Relaxed structures: GaInP2

The amount of Si in GaInP2 was varied, by putting it in place of one In atom in cells of 32 and 16 atoms. In each cell the atoms and the lattice relaxed.

Si substituting for In in GaInP2 (P-4m2), 12.5% Si, relaxed in PBEsol (VASP):
{"group": "I-42m", "cell": {"a": 11.233, "c": 11.312}, "sites": [["Ga", "16j", 0.0033, 0.2477, 0.2463], ["In", "2b", 0, 0, 0.5], ["In", "4c", 0, 0.5, 0], ["In", "8i", 0.2476, 0.2476, 0.0018], ["P", "8i", 0.1143, 0.1143, 0.8762], ["P", "8i", 0.1269, 0.1269, 0.365], ["P", "16j", 0.123, 0.3721, 0.6376], ["Si", "2a", 0, 0, 0]]}

Si substituting for In in GaInP2 (P-4m2), 25% Si, relaxed in PBEsol (VASP):
{"group": "I-4m2", "cell": {"a": 7.866, "c": 11.325}, "sites": [["Ga", "8h", 0.2495, 0.2505, 0.75], ["In", "2b", 0, 0, 0.5], ["In", "4f", 0, 0.5, 0.5013], ["P", "8i", 0, 0.2342, 0.1273], ["P", "8i", 0, 0.2494, 0.6361], ["Si", "2a", 0, 0, 0]]}
